Relaxed structures: Na2ThAs2

Films of Na2ThAs2 with (10-11) faces were cut to different thicknesses. Each has the bulk's composition, and bare surfaces. Indices refer to the conventional cell of the ordered crystal (P-3m1). The in-plane lattice was held at the bulk's, and all atoms relaxed.

The (10-11) surface of Na2ThAs2 (P-3m1), 6.9 Å film, relaxed in HSE06:
10
Lattice="4.4727 0 0 -2.2364 8.5217 0 0 0 19.619" pbc="T T F"
Na 0 4.745 6.578
As 0 7.581 7.432
Na 2.236 6.525 8.23
As 2.236 3.701 8.451
Th 2.236 0.932 9.416
Th 0 4.436 10.203
As 0 1.667 11.168
Na 2.236 7.365 11.389
As 0 6.309 12.187
Na 2.236 0.624 13.041

The (10-11) surface of Na2ThAs2 (P-3m1), 6.9 Å film, relaxed in PBEsol:
10
Lattice="4.4615 0 0 -2.2307 8.4315 0 0 0 19.619" pbc="T T F"
Na 0 4.565 6.58
As 0 7.392 7.521
Na 2.231 6.378 8.242
As 2.231 3.573 8.46
Th 2.231 0.859 9.5
Th 0 4.453 10.119
As 0 1.739 11.159
Na 2.231 7.365 11.377
As 0 6.351 12.098
Na 2.231 0.746 13.039

The (10-11) surface of Na2ThAs2 (P-3m1), 6.9 Å film, relaxed in r2SCAN:
10
Lattice="4.4891 0 0 -2.2445 8.4998 0 0 0 19.619" pbc="T T F"
Na 0 4.608 6.566
As 0 7.474 7.505
Na 2.245 6.426 8.156
As 2.245 3.63 8.439
Th 2.245 0.876 9.476
Th 0 4.478 10.143
As 0 1.724 11.18
Na 2.245 7.428 11.463
As 0 6.38 12.114
Na 2.245 0.747 13.053

The (10-11) surface of Na2ThAs2 (P-3m1), 10.3 Å film, relaxed in HSE06:
15
Lattice="4.4727 0 0 -2.2364 8.5217 0 0 0 23.0532" pbc="T T F"
As 0 7.855 6.725
Na 0 5.033 7.589
Na 2.236 7.079 7.994
Th 2.236 1.351 8.492
As 2.236 4.165 9.515
As 0 0.881 10.237
Na 2.236 6.658 10.965
Th 0 3.579 11.527
Na 2.236 0.5 12.088
As 0 6.277 12.816
As 2.236 2.993 13.538
Th 2.236 5.807 14.561
Na 2.236 0.078 15.059
Na 0 2.125 15.464
As 2.236 7.825 16.328

The (10-11) surface of Na2ThAs2 (P-3m1), 10.3 Å film, relaxed in PBEsol:
15
Lattice="4.4615 0 0 -2.2307 8.4315 0 0 0 23.0532" pbc="T T F"
As 0 7.689 6.754
Na 0 4.882 7.582
Na 2.231 6.963 8.086
Th 2.231 1.354 8.447
As 2.231 4.088 9.556
As 0 0.881 10.178
Na 2.231 6.578 11.038
Th 0 3.541 11.527
Na 2.231 0.505 12.015
As 0 6.202 12.875
As 2.231 2.994 13.497
Th 2.231 5.728 14.606
Na 2.231 0.119 14.967
Na 0 2.201 15.471
As 2.231 7.824 16.299

The (10-11) surface of Na2ThAs2 (P-3m1), 10.3 Å film, relaxed in r2SCAN:
15
Lattice="4.4891 0 0 -2.2445 8.4998 0 0 0 23.0532" pbc="T T F"
As 0 7.783 6.746
Na 0 4.981 7.593
Na 2.245 7.029 8.02
Th 2.245 1.349 8.46
As 2.245 4.156 9.518
As 0 0.875 10.21
Na 2.245 6.642 11
Th 0 3.57 11.527
Na 2.245 0.498 12.053
As 0 6.265 12.843
As 2.245 2.983 13.535
Th 2.245 5.791 14.593
Na 2.245 0.11 15.033
Na 0 2.158 15.461
As 2.245 7.856 16.307

The (10-11) surface of Na2ThAs2 (P-3m1), 13.7 Å film, relaxed in HSE06:
20
Lattice="4.4727 0 0 -2.2364 8.5217 0 0 0 26.4873" pbc="T T F"
As 0 7.859 6.744
Na 0 5.074 7.539
Na 2.236 7.114 8.14
Th 2.236 1.408 8.424
As 2.236 4.23 9.496
As 0 0.877 10.173
Na 2.236 6.607 11.269
Th 0 3.62 11.482
Na 2.236 0.348 11.839
As 0 6.12 13.13
As 2.236 2.828 13.358
Na 2.236 0.078 14.648
Th 2.236 5.328 15.006
Na 0 2.341 15.218
As 2.236 8.071 16.314
As 0 4.718 16.992
Th 0 7.54 18.063
Na 0 1.834 18.348
Na 2.236 3.873 18.948
As 2.236 1.089 19.743

The (10-11) surface of Na2ThAs2 (P-3m1), 13.7 Å film, relaxed in PBEsol:
20
Lattice="4.4615 0 0 -2.2307 8.4315 0 0 0 26.4873" pbc="T T F"
As 0 7.687 6.792
Na 0 4.916 7.566
Na 2.231 6.983 8.205
Th 2.231 1.388 8.406
As 2.231 4.128 9.538
As 0 0.872 10.143
Na 2.231 6.516 11.302
Th 0 3.567 11.492
Na 2.231 0.345 11.82
As 0 6.044 13.148
As 2.231 2.809 13.339
Na 2.231 0.076 14.667
Th 2.231 5.285 14.995
Na 0 2.337 15.185
As 2.231 7.98 16.344
As 0 4.725 16.95
Th 0 7.465 18.081
Na 0 1.87 18.282
Na 2.231 3.937 18.921
As 2.231 1.166 19.695

The (10-11) surface of Na2ThAs2 (P-3m1), 13.7 Å film, relaxed in r2SCAN:
20
Lattice="4.4891 0 0 -2.2445 8.4998 0 0 0 26.4873" pbc="T T F"
As 0 7.785 6.756
Na 0 5.013 7.548
Na 2.245 7.057 8.139
Th 2.245 1.391 8.399
As 2.245 4.204 9.495
As 0 0.858 10.153
Na 2.245 6.584 11.272
Th 0 3.596 11.481
Na 2.245 0.343 11.828
As 0 6.112 13.125
As 2.245 2.813 13.363
Na 2.245 0.082 14.659
Th 2.245 5.328 15.006
Na 0 2.34 15.215
As 2.245 8.067 16.334
As 0 4.721 16.992
Th 0 7.534 18.088
Na 0 1.868 18.349
Na 2.245 3.911 18.939
As 2.245 1.139 19.731

The (10-11) surface of Na2ThAs2 (P-3m1), 17.2 Å film, relaxed in HSE06:
25
Lattice="4.4727 0 0 -2.2364 8.5217 0 0 0 29.9215" pbc="T T F"
As 0 7.878 6.744
Na 0 5.083 7.486
Na 2.236 7.123 8.128
Th 2.236 1.407 8.451
As 2.236 4.248 9.462
As 0 0.89 10.2
Na 2.236 6.637 11.234
Th 0 3.653 11.44
Na 2.236 0.363 11.928
As 0 6.158 13.099
As 2.236 2.848 13.317
Na 0 8.476 14.928
Na 0 2.261 14.993
Th 2.236 5.368 14.961
As 2.236 7.889 16.604
As 0 4.579 16.822
Na 0 1.852 17.993
Th 0 7.084 18.482
Na 2.236 4.1 18.688
As 2.236 1.325 19.722
As 2.236 6.489 20.46
Th 0 0.809 21.471
Na 2.236 3.614 21.793
Na 0 5.654 22.436
As 0 2.859 23.178

The (10-11) surface of Na2ThAs2 (P-3m1), 17.2 Å film, relaxed in PBEsol:
25
Lattice="4.4615 0 0 -2.2307 8.4315 0 0 0 29.9215" pbc="T T F"
As 0 7.718 6.792
Na 0 4.935 7.516
Na 2.231 7.002 8.196
Th 2.231 1.393 8.443
As 2.231 4.155 9.506
As 0 0.886 10.179
Na 2.231 6.548 11.276
Th 0 3.607 11.455
Na 2.231 0.357 11.912
As 0 6.077 13.126
As 2.231 2.83 13.303
Na 0 8.382 14.938
Na 0 2.241 14.983
Th 2.231 5.312 14.961
As 2.231 7.794 16.619
As 0 4.547 16.795
Na 0 1.835 18.009
Th 0 7.016 18.466
Na 2.231 4.075 18.645
As 2.231 1.306 19.743
As 2.231 6.468 20.416
Th 0 0.799 21.479
Na 2.231 3.622 21.725
Na 0 5.688 22.405
As 0 2.905 23.13

The (10-11) surface of Na2ThAs2 (P-3m1), 17.2 Å film, relaxed in r2SCAN:
25
Lattice="4.4891 0 0 -2.2445 8.4998 0 0 0 29.9215" pbc="T T F"
As 0 7.805 6.747
Na 0 5.024 7.496
Na 2.245 7.068 8.122
Th 2.245 1.391 8.417
As 2.245 4.222 9.461
As 0 0.869 10.17
Na 2.245 6.61 11.238
Th 0 3.624 11.44
Na 2.245 0.352 11.9
As 0 6.141 13.094
As 2.245 2.82 13.324
Na 0 8.463 14.914
Na 0 2.247 15.007
Th 2.245 5.355 14.961
As 2.245 7.889 16.598
As 0 4.568 16.827
Na 0 1.857 18.021
Th 0 7.085 18.482
Na 2.245 4.1 18.684
As 2.245 1.341 19.751
As 2.245 6.488 20.461
Th 0 0.818 21.505
Na 2.245 3.642 21.8
Na 0 5.686 22.425
As 0 2.905 23.174
